Relaxed structures: Zr2Ti2VN5

Films of Zr2Ti2VN5 with (010) faces were cut to different thicknesses. Each has the bulk's composition, and bare surfaces. Indices refer to the conventional cell of the ordered crystal (Immm). The in-plane lattice was held at the bulk's, and all atoms relaxed.

The (010) surface of Zr2Ti2VN5 (Immm), 4.4 Å film, spin-polarized, not the ground state, relaxed in PBE:
20
Lattice="15.528 0 0 0 3.0996 0 0 0 15.206" pbc="T T F"
N 0 0 6.115
Zr 1.608 1.55 6.328
Zr 13.92 1.55 6.328
N 3.289 0 6.445
N 12.239 0 6.445
N 6.28 0 6.727
N 9.248 0 6.727
Ti 4.771 1.55 6.731
Ti 10.757 1.55 6.731
V 7.764 1.55 6.956
V 0 0 8.25
Ti 2.993 0 8.475
Ti 12.535 0 8.475
N 1.484 1.55 8.479
N 14.044 1.55 8.479
N 4.475 1.55 8.761
N 11.053 1.55 8.761
Zr 6.156 0 8.878
Zr 9.372 0 8.878
N 7.764 1.55 9.091

The (010) surface of Zr2Ti2VN5 (Immm), 8.8 Å film, spin-polarized, not the ground state, relaxed in PBE:
40
Lattice="15.528 0 0 0 3.0996 0 0 0 19.618" pbc="T T F"
N 0 0 6.307
N 3.267 0 6.486
N 6.257 0 6.545
N 9.271 0 6.545
N 12.261 0 6.486
Zr 1.618 1.55 6.504
Zr 13.91 1.55 6.504
Ti 4.76 1.55 6.711
V 7.764 1.55 6.734
Ti 10.768 1.55 6.711
V 0 0 8.541
N 1.556 1.55 8.57
N 13.972 1.55 8.57
Ti 3.156 0 8.723
Ti 12.372 0 8.723
N 4.597 1.55 8.726
N 10.931 1.55 8.726
Zr 6.218 0 8.822
Zr 9.31 0 8.822
N 7.764 1.55 8.835
N 0 0 10.783
Zr 1.546 1.55 10.796
Zr 13.982 1.55 10.796
N 3.167 0 10.892
N 12.361 0 10.892
Ti 4.608 1.55 10.895
Ti 10.92 1.55 10.895
N 6.208 0 11.048
N 9.32 0 11.048
V 7.764 1.55 11.077
V 0 0 12.884
Ti 3.004 0 12.907
Ti 12.524 0 12.907
Zr 6.146 0 13.114
Zr 9.382 0 13.114
N 1.507 1.55 13.073
N 4.497 1.55 13.132
N 11.031 1.55 13.132
N 14.021 1.55 13.073
N 7.764 1.55 13.311
